Relaxed structures: ThAl4C4

In ThAl4C4, every Al atom was replaced by Zn or In. Each began in the structure of ThAl4C4, and the atoms and the lattice relaxed within its symmetry.

ThZn4C4 (I4/m), unstable to distortion according to a learned potential, relaxed in PBEsol:
{"group": "I4/m", "cell": {"a": 8.213, "c": 3.365}, "sites": [["C", "8h", 0.0819, 0.2393, 0.5], ["Th", "2a", 0, 0, 0], ["Zn", "8h", 0.1464, 0.6671, 0.5]]}

ThIn4C4 (I4/m), unstable to distortion according to a learned potential, relaxed in PBEsol:
{"group": "I4/m", "cell": {"a": 9.026, "c": 3.534}, "sites": [["C", "8h", 0.0719, 0.2253, 0.5], ["In", "8h", 0.1458, 0.6631, 0.5], ["Th", "2a", 0, 0, 0]]}

ThZn4C4 (I4/m), held on the lattice of ThAl4C4, relaxed in r2SCAN:
{"group": "I4/m", "cell": {"a": 8.222, "c": 3.334}, "sites": [["C", "8h", 0.0831, 0.2403, 0.5], ["Th", "2a", 0, 0, 0], ["Zn", "8h", 0.1448, 0.6675, 0.5]]}

ThZn4C4 (I4/m), held on the lattice of ThAl4C4, relaxed in PBEsol:
{"group": "I4/m", "cell": {"a": 8.191, "c": 3.32}, "sites": [["C", "8h", 0.0822, 0.2392, 0.5], ["Th", "2a", 0, 0, 0], ["Zn", "8h", 0.1455, 0.6677, 0.5]]}
